Relaxed structures: CdHgSeTe

One point defect at a time was put into CdHgSeTe: Hg vacancy; Cd vacancy; Hg-on-Cd antisite. The perfect cell has 28 atoms. Its lattice was held, and the atoms relaxed.

A neutral Hg vacancy in CdHgSeTe (R3m), 28-atom cell, relaxed in r2SCAN:
{"group": "R3", "cell": {"a": 11.933, "c": 22.007}, "sites": [["Cd", "3a", 0, 0, 0.7082], ["Cd", "9b", 0.047, 0.2409, 0.3722], ["Cd", "9b", 0.1507, 0.7092, 0.7085], ["Hg", "9b", 0.0294, 0.242, 0.8883], ["Hg", "9b", 0.1468, 0.7253, 0.2214], ["Se", "3a", 0, 0, 0.5879], ["Se", "9b", 0.0451, 0.2303, 0.2532], ["Se", "9b", 0.1368, 0.7052, 0.5881], ["Te", "3a", 0, 0, 0.1011], ["Te", "9b", 0.0513, 0.2402, 0.7567], ["Te", "9b", 0.1426, 0.713, 0.0896]]}

A neutral Hg vacancy in CdHgSeTe (R3m), 28-atom cell, relaxed in PBEsol:
{"group": "R3", "cell": {"a": 11.816, "c": 21.814}, "sites": [["Cd", "3a", 0, 0, 0.8512], ["Cd", "9b", 0.0468, 0.2407, 0.5147], ["Cd", "9b", 0.1516, 0.7088, 0.8518], ["Hg", "9b", 0.0373, 0.243, 0.031], ["Hg", "9b", 0.147, 0.7248, 0.3639], ["Se", "3a", 0, 0, 0.7308], ["Se", "9b", 0.045, 0.2288, 0.3955], ["Se", "9b", 0.139, 0.7082, 0.7311], ["Te", "3a", 0, 0, 0.2463], ["Te", "9b", 0.0514, 0.2406, 0.8996], ["Te", "9b", 0.1424, 0.7128, 0.2325]]}

A neutral Cd vacancy in CdHgSeTe (R3m), 28-atom cell, relaxed in r2SCAN:
{"group": "R3", "cell": {"a": 11.933, "c": 22.007}, "sites": [["Cd", "9b", 0.054, 0.2488, 0.2335], ["Cd", "9b", 0.1467, 0.7267, 0.5678], ["Hg", "3a", 0, 0, 0.0794], ["Hg", "9b", 0.0475, 0.2429, 0.7374], ["Hg", "9b", 0.1489, 0.7008, 0.0766], ["Se", "3a", 0, 0, 0.4589], ["Se", "9b", 0.0511, 0.2416, 0.1124], ["Se", "9b", 0.1435, 0.7148, 0.4469], ["Te", "3a", 0, 0, 0.948], ["Te", "9b", 0.0403, 0.2078, 0.6109], ["Te", "9b", 0.145, 0.719, 0.9469]]}

A neutral Cd vacancy in CdHgSeTe (R3m), 28-atom cell, relaxed in PBEsol:
{"group": "R3", "cell": {"a": 11.816, "c": 21.814}, "sites": [["Cd", "9b", 0.0544, 0.2501, 0.9478], ["Cd", "9b", 0.1461, 0.7278, 0.2824], ["Hg", "3a", 0, 0, 0.7927], ["Hg", "9b", 0.047, 0.2392, 0.4517], ["Hg", "9b", 0.1514, 0.7061, 0.7916], ["Se", "3a", 0, 0, 0.1747], ["Se", "9b", 0.0489, 0.2411, 0.8263], ["Se", "9b", 0.1422, 0.7149, 0.1611], ["Te", "3a", 0, 0, 0.6615], ["Te", "9b", 0.039, 0.2019, 0.3243], ["Te", "9b", 0.1455, 0.7191, 0.6614]]}

A neutral Hg-on-Cd antisite in CdHgSeTe (R3m), 28-atom cell, relaxed in r2SCAN:
{"group": "R3", "cell": {"a": 11.933, "c": 22.007}, "sites": [["Cd", "9b", 0.0479, 0.2377, 0.233], ["Cd", "9b", 0.1426, 0.7137, 0.5663], ["Hg", "3a", 0, 0, 0.0758], ["Hg", "3a", 0, 0, 0.5685], ["Hg", "9b", 0.0479, 0.2385, 0.7425], ["Hg", "9b", 0.1432, 0.7137, 0.0759], ["Se", "3a", 0, 0, 0.4467], ["Se", "9b", 0.0482, 0.2382, 0.1128], ["Se", "9b", 0.143, 0.7144, 0.4461], ["Te", "3a", 0, 0, 0.9469], ["Te", "9b", 0.0479, 0.2396, 0.6138], ["Te", "9b", 0.143, 0.7145, 0.947]]}

A neutral Hg-on-Cd antisite in CdHgSeTe (R3m), 28-atom cell, relaxed in PBEsol:
{"group": "R3", "cell": {"a": 11.816, "c": 21.814}, "sites": [["Cd", "9b", 0.0477, 0.2377, 0.9473], ["Cd", "9b", 0.1427, 0.7137, 0.2805], ["Hg", "3a", 0, 0, 0.2827], ["Hg", "3a", 0, 0, 0.7902], ["Hg", "9b", 0.0479, 0.2385, 0.4569], ["Hg", "9b", 0.1432, 0.7138, 0.7902], ["Se", "3a", 0, 0, 0.1609], ["Se", "9b", 0.0482, 0.2383, 0.827], ["Se", "9b", 0.143, 0.7144, 0.1603], ["Te", "3a", 0, 0, 0.6613], ["Te", "9b", 0.048, 0.2397, 0.3281], ["Te", "9b", 0.1429, 0.7144, 0.6613]]}
